Relaxed structures: C16F8I2

Hydrostatic pressure was applied to C16F8I2. The atoms and the lattice relaxed at each pressure.

C16F8I2 (P21/c), relaxed in r2SCAN+D3(BJ):
{"group": "P2_1/c", "cell": {"a": 11.758, "b": 5.023, "c": 14.415, "beta": 113.77}, "sites": [["C", "4e", 0.107, 0.6292, 0.3719], ["C", "4e", 0.1265, 0.7096, 0.955], ["C", "4e", 0.1757, 0.6676, 0.314], ["C", "4e", 0.215, 0.5105, 0.9794], ["C", "4e", 0.2649, 0.6351, 0.8382], ["C", "4e", 0.287, 0.0306, 0.4231], ["C", "4e", 0.3782, 0.2298, 0.4539], ["C", "4e", 0.4566, 0.0957, 0.9841], ["F", "4e", 0.0225, 0.063, 0.8478], ["F", "4e", 0.0609, 0.7468, 0.01], ["F", "4e", 0.1532, 0.5055, 0.2354], ["F", "4e", 0.2307, 0.146, 0.5579], ["I", "4e", 0.3685, 0.5926, 0.7518]]}

C16F8I2 (P21/c), relaxed in rVV10:
{"group": "P2_1/c", "cell": {"a": 11.869, "b": 5.02, "c": 14.097, "beta": 113.83}, "sites": [["C", "4e", 0.1083, 0.6234, 0.3696], ["C", "4e", 0.1265, 0.7107, 0.954], ["C", "4e", 0.1775, 0.6593, 0.3107], ["C", "4e", 0.2144, 0.5097, 0.9783], ["C", "4e", 0.2661, 0.6418, 0.8349], ["C", "4e", 0.2873, 0.0282, 0.4212], ["C", "4e", 0.3783, 0.2281, 0.4525], ["C", "4e", 0.4568, 0.0962, 0.9838], ["F", "4e", 0.0236, 0.0728, 0.8452], ["F", "4e", 0.0599, 0.7462, 0.0106], ["F", "4e", 0.1561, 0.0087, 0.7301], ["F", "4e", 0.229, 0.1539, 0.5584], ["I", "4e", 0.3724, 0.6031, 0.7473]]}

C16F8I2 (P21/c), relaxed in r2SCAN+D3(BJ)-ATM:
{"group": "P2_1/c", "cell": {"a": 11.763, "b": 5.034, "c": 14.489, "beta": 113.74}, "sites": [["C", "4e", 0.1073, 0.631, 0.3721], ["C", "4e", 0.1269, 0.7087, 0.955], ["C", "4e", 0.1758, 0.6698, 0.3145], ["C", "4e", 0.2154, 0.5101, 0.9793], ["C", "4e", 0.265, 0.6333, 0.8386], ["C", "4e", 0.2872, 0.0315, 0.4232], ["C", "4e", 0.3782, 0.2303, 0.454], ["C", "4e", 0.4566, 0.0955, 0.9842], ["F", "4e", 0.0228, 0.0609, 0.8481], ["F", "4e", 0.0615, 0.7466, 0.0099], ["F", "4e", 0.1533, 0.5086, 0.2362], ["F", "4e", 0.2313, 0.1452, 0.5577], ["I", "4e", 0.3684, 0.5904, 0.7526]]}

C16F8I2 (P21/c), at 2 GPa, relaxed in r2SCAN+D3(BJ):
{"group": "P2_1/c", "cell": {"a": 11.765, "b": 4.847, "c": 13.362, "beta": 114.36}, "sites": [["C", "4e", 0.107, 0.6017, 0.3666], ["C", "4e", 0.1234, 0.7183, 0.9518], ["C", "4e", 0.1764, 0.6304, 0.3051], ["C", "4e", 0.2107, 0.5105, 0.975], ["C", "4e", 0.2647, 0.6645, 0.8285], ["C", "4e", 0.2853, 0.0176, 0.4167], ["C", "4e", 0.3777, 0.2208, 0.4494], ["C", "4e", 0.4567, 0.0993, 0.9828], ["F", "4e", 0.0227, 0.0979, 0.8429], ["F", "4e", 0.0563, 0.7467, 0.0097], ["F", "4e", 0.1543, 0.0472, 0.7231], ["F", "4e", 0.2225, 0.168, 0.5539], ["I", "4e", 0.3714, 0.6339, 0.739]]}

C16F8I2 (P21/c), at 2 GPa, relaxed in rVV10:
{"group": "P2_1/c", "cell": {"a": 11.838, "b": 4.872, "c": 13.286, "beta": 114.56}, "sites": [["C", "4e", 0.1073, 0.6001, 0.3658], ["C", "4e", 0.1236, 0.718, 0.9514], ["C", "4e", 0.1768, 0.6272, 0.3037], ["C", "4e", 0.2109, 0.5101, 0.9745], ["C", "4e", 0.2651, 0.6675, 0.8269], ["C", "4e", 0.2856, 0.0162, 0.4157], ["C", "4e", 0.3782, 0.2191, 0.4485], ["C", "4e", 0.457, 0.0998, 0.9826], ["F", "4e", 0.0225, 0.1018, 0.842], ["F", "4e", 0.056, 0.7457, 0.0105], ["F", "4e", 0.1551, 0.0548, 0.7207], ["F", "4e", 0.2232, 0.1727, 0.5545], ["I", "4e", 0.3738, 0.637, 0.7371]]}

C16F8I2 (P21/c), at 2 GPa, relaxed in r2SCAN+D3(BJ)-ATM:
{"group": "P2_1/c", "cell": {"a": 11.771, "b": 4.856, "c": 13.397, "beta": 114.35}, "sites": [["C", "4e", 0.1072, 0.6029, 0.3668], ["C", "4e", 0.1237, 0.7177, 0.9519], ["C", "4e", 0.1765, 0.6319, 0.3054], ["C", "4e", 0.2109, 0.5103, 0.9751], ["C", "4e", 0.2649, 0.6634, 0.8288], ["C", "4e", 0.2854, 0.0182, 0.4169], ["C", "4e", 0.3777, 0.2214, 0.4496], ["C", "4e", 0.4567, 0.0991, 0.9829], ["F", "4e", 0.023, 0.0964, 0.8432], ["F", "4e", 0.0566, 0.7464, 0.0096], ["F", "4e", 0.1546, 0.0451, 0.7236], ["F", "4e", 0.2228, 0.1675, 0.554], ["I", "4e", 0.3713, 0.6327, 0.7394]]}

C16F8I2 (P21/c), at 4 GPa, relaxed in r2SCAN+D3(BJ):
{"group": "P2_1/c", "cell": {"a": 11.731, "b": 4.754, "c": 12.891, "beta": 114.57}, "sites": [["C", "4e", 0.1064, 0.5887, 0.3641], ["C", "4e", 0.1217, 0.7218, 0.9499], ["C", "4e", 0.1761, 0.6111, 0.3005], ["C", "4e", 0.2088, 0.5101, 0.9721], ["C", "4e", 0.2644, 0.6801, 0.8229], ["C", "4e", 0.2846, 0.01, 0.4127], ["C", "4e", 0.378, 0.2144, 0.4463], ["C", "4e", 0.4571, 0.1019, 0.982], ["F", "4e", 0.0218, 0.1133, 0.8409], ["F", "4e", 0.0544, 0.7465, 0.0098], ["F", "4e", 0.1533, 0.0747, 0.717], ["F", "4e", 0.2197, 0.1797, 0.5509], ["I", "4e", 0.3729, 0.6534, 0.7326]]}

C16F8I2 (P21/c), at 4 GPa, relaxed in rVV10:
{"group": "P2_1/c", "cell": {"a": 11.791, "b": 4.782, "c": 12.873, "beta": 114.87}, "sites": [["C", "4e", 0.1065, 0.5872, 0.3637], ["C", "4e", 0.1219, 0.7216, 0.9498], ["C", "4e", 0.1764, 0.608, 0.2998], ["C", "4e", 0.2093, 0.5104, 0.9718], ["C", "4e", 0.2646, 0.6832, 0.8219], ["C", "4e", 0.285, 0.0082, 0.412], ["C", "4e", 0.3786, 0.2123, 0.4457], ["C", "4e", 0.4573, 0.1025, 0.982], ["F", "4e", 0.0211, 0.1171, 0.8402], ["F", "4e", 0.054, 0.7453, 0.0106], ["F", "4e", 0.1536, 0.0818, 0.7156], ["F", "4e", 0.2212, 0.1838, 0.5516], ["I", "4e", 0.3753, 0.6538, 0.732]]}

C16F8I2 (P21/c), at 4 GPa, relaxed in r2SCAN+D3(BJ)-ATM:
{"group": "P2_1/c", "cell": {"a": 11.732, "b": 4.76, "c": 12.912, "beta": 114.58}, "sites": [["C", "4e", 0.1065, 0.5893, 0.3643], ["C", "4e", 0.1219, 0.7215, 0.9501], ["C", "4e", 0.1762, 0.6121, 0.3007], ["C", "4e", 0.2089, 0.51, 0.9722], ["C", "4e", 0.2644, 0.6794, 0.8232], ["C", "4e", 0.2846, 0.0105, 0.4129], ["C", "4e", 0.378, 0.2149, 0.4465], ["C", "4e", 0.4571, 0.1017, 0.9821], ["F", "4e", 0.0219, 0.1126, 0.8411], ["F", "4e", 0.0545, 0.7462, 0.0098], ["F", "4e", 0.1535, 0.0732, 0.7174], ["F", "4e", 0.2198, 0.1794, 0.551], ["I", "4e", 0.3727, 0.6526, 0.7327]]}

C16F8I2 (P21/c), at 6 GPa, relaxed in r2SCAN+D3(BJ):
{"group": "P2_1/c", "cell": {"a": 11.704, "b": 4.68, "c": 12.569, "beta": 114.57}, "sites": [["C", "4e", 0.1059, 0.5803, 0.3622], ["C", "4e", 0.1209, 0.7235, 0.9486], ["C", "4e", 0.1756, 0.5976, 0.2968], ["C", "4e", 0.208, 0.5097, 0.9698], ["C", "4e", 0.264, 0.6917, 0.8184], ["C", "4e", 0.2843, 0.0042, 0.4093], ["C", "4e", 0.3788, 0.2092, 0.4436], ["C", "4e", 0.4575, 0.1041, 0.9814], ["F", "4e", 0.0207, 0.123, 0.8395], ["F", "4e", 0.054, 0.7457, 0.0104], ["F", "4e", 0.1518, 0.0942, 0.7123], ["F", "4e", 0.2188, 0.1879, 0.5487], ["I", "4e", 0.3742, 0.6673, 0.7277]]}

C16F8I2 (P21/c), at 6 GPa, relaxed in rVV10:
{"group": "P2_1/c", "cell": {"a": 11.774, "b": 4.706, "c": 12.58, "beta": 114.88}, "sites": [["C", "4e", 0.1061, 0.5789, 0.3619], ["C", "4e", 0.1214, 0.7239, 0.9485], ["C", "4e", 0.1758, 0.5945, 0.2963], ["C", "4e", 0.2089, 0.5108, 0.9697], ["C", "4e", 0.2641, 0.6949, 0.8177], ["C", "4e", 0.2851, 0.0018, 0.4089], ["C", "4e", 0.3796, 0.2066, 0.443], ["C", "4e", 0.4578, 0.1048, 0.9813], ["F", "4e", 0.0201, 0.1265, 0.839], ["F", "4e", 0.0544, 0.7453, 0.0114], ["F", "4e", 0.1516, 0.1015, 0.7111], ["F", "4e", 0.221, 0.1904, 0.5497], ["I", "4e", 0.3764, 0.6684, 0.7275]]}

C16F8I2 (P21/c), at 6 GPa, relaxed in r2SCAN+D3(BJ)-ATM:
{"group": "P2_1/c", "cell": {"a": 11.71, "b": 4.684, "c": 12.596, "beta": 114.6}, "sites": [["C", "4e", 0.106, 0.5809, 0.3623], ["C", "4e", 0.1211, 0.7233, 0.9487], ["C", "4e", 0.1757, 0.5984, 0.2971], ["C", "4e", 0.2081, 0.5096, 0.9698], ["C", "4e", 0.2641, 0.691, 0.8188], ["C", "4e", 0.2844, 0.0046, 0.4095], ["C", "4e", 0.3787, 0.2096, 0.4437], ["C", "4e", 0.4575, 0.1039, 0.9814], ["F", "4e", 0.0209, 0.1225, 0.8395], ["F", "4e", 0.0542, 0.7457, 0.0104], ["F", "4e", 0.1518, 0.0931, 0.7127], ["F", "4e", 0.219, 0.1876, 0.5487], ["I", "4e", 0.3742, 0.6666, 0.7282]]}

C16F8I2 (P21/c), at 8 GPa, relaxed in rVV10:
{"group": "P2_1/c", "cell": {"a": 11.791, "b": 4.616, "c": 12.337, "beta": 114.63}, "sites": [["C", "4e", 0.106, 0.5717, 0.3603], ["C", "4e", 0.1218, 0.7256, 0.9478], ["C", "4e", 0.1751, 0.5822, 0.2929], ["C", "4e", 0.2095, 0.511, 0.9681], ["C", "4e", 0.2638, 0.7055, 0.8135], ["C", "4e", 0.2852, 0.5039, 0.9059], ["C", "4e", 0.3805, 0.2013, 0.4403], ["C", "4e", 0.4582, 0.1068, 0.9807], ["F", "4e", 0.0196, 0.1352, 0.8381], ["F", "4e", 0.0557, 0.7454, 0.0129], ["F", "4e", 0.1494, 0.1196, 0.7068], ["F", "4e", 0.2223, 0.1976, 0.5483], ["I", "4e", 0.3774, 0.6799, 0.7235]]}

C16F8I2 (P21/c), at 8 GPa, relaxed in r2SCAN+D3(BJ)-ATM:
{"group": "P2_1/c", "cell": {"a": 11.7, "b": 4.605, "c": 12.347, "beta": 114.4}, "sites": [["C", "4e", 0.1057, 0.5732, 0.3607], ["C", "4e", 0.1208, 0.7255, 0.9476], ["C", "4e", 0.175, 0.586, 0.2937], ["C", "4e", 0.2079, 0.5096, 0.9678], ["C", "4e", 0.2637, 0.7016, 0.8145], ["C", "4e", 0.2843, 0.501, 0.9063], ["C", "4e", 0.3794, 0.2046, 0.4411], ["C", "4e", 0.4578, 0.1059, 0.9808], ["F", "4e", 0.0201, 0.1316, 0.8383], ["F", "4e", 0.0546, 0.7462, 0.0114], ["F", "4e", 0.15, 0.1112, 0.7085], ["F", "4e", 0.2195, 0.1949, 0.5467], ["I", "4e", 0.3752, 0.6795, 0.7237]]}
